Relaxed structures: Na5Cl4Br

One point defect at a time was put into Na5Cl4Br: Cl vacancy (site 1 of 2); H interstitial. The perfect cell has 30 atoms. Its lattice was held, and the atoms relaxed.

Na5Cl4Br (R-3m), relaxed in PBEsol (GPAW):
{"group": "R-3m", "cell": {"a": 4.0, "c": 49.004}, "sites": [["Br", "3b", 0, 0, 0.5], ["Cl", "6c", 0, 0, 0.0978], ["Cl", "6c", 0, 0, 0.3007], ["Na", "3a", 0, 0, 0], ["Na", "6c", 0, 0, 0.2029], ["Na", "6c", 0, 0, 0.3985]]}

A neutral Cl vacancy (site 1 of 2) in Na5Cl4Br (R-3m), 30-atom cell, spin-polarized, relaxed in PBEsol (GPAW):
29
Lattice="-6.0002 -3.4642 0 -6.0002 3.4642 0 2.0001 -1.1547 -16.3347" pbc="T T T"
Na -6 -1.155 -16.331
Na 2 -1.155 -16.331
Cl -8 0 -14.736
Cl -4 0 -14.737
Cl 0 0 -14.736
Na -4 -2.309 -13.14
Na -6 1.155 -13.14
Na -2 1.155 -13.14
Cl -6 -1.155 -11.544
Cl -2 -1.155 -11.543
Cl -4 2.309 -11.544
Na -8 0 -9.946
Na -4 0 -9.944
Na 0 0 -9.946
Br -4 -2.309 -8.168
Br -6 1.155 -8.168
Br -2 1.155 -8.168
Na -5.998 -1.154 -6.392
Na -2.002 -1.153 -6.392
Na -4 2.307 -6.392
Cl -8 0 -4.792
Cl 0 0 -4.792
Na -4 -2.31 -3.195
Na -6.001 1.155 -3.195
Na -2 1.155 -3.195
Cl -6 -1.155 -1.597
Cl -2 -1.155 -1.596
Cl -4 2.309 -1.597
Na -4 0 0.001

A neutral H interstitial in Na5Cl4Br (R-3m), 30-atom cell, spin-polarized, relaxed in PBEsol (GPAW):
31
Lattice="-6.0002 -3.4642 0 -6.0002 3.4642 0 2.0001 -1.1547 -16.3347" pbc="T T T"
Cl -7.996 0.003 -14.76
Cl -4.001 -0.005 -14.76
Cl -0.004 0.002 -14.76
Na -4 -2.289 -13.168
Na -6.018 1.144 -13.168
Na -1.982 1.144 -13.169
Cl -4 2.309 -11.672
Cl -6 -1.155 -11.539
Cl -2 -1.155 -11.539
Na -8.043 -0.025 -9.957
Na -4 0.05 -9.957
Na 0.043 -0.025 -9.957
H -4 2.31 -8.986
Br -4 -2.213 -8.131
Br -6.084 1.107 -8.131
Br -1.917 1.107 -8.13
Na -4 2.309 -6.429
Na -6 -1.155 -6.329
Na -2 -1.155 -6.329
Cl -8.013 -0.007 -4.776
Cl -4 0.015 -4.776
Cl 0.013 -0.007 -4.777
Na -4 -2.311 -3.184
Na -5.999 1.156 -3.184
Na -2.001 1.155 -3.184
Cl -6 -1.156 -1.603
Cl -1.999 -1.154 -1.603
Cl -4.001 2.31 -1.595
Na -8 0 -0.013
Na -4 0 -0.013
Na 0 0 -0.003
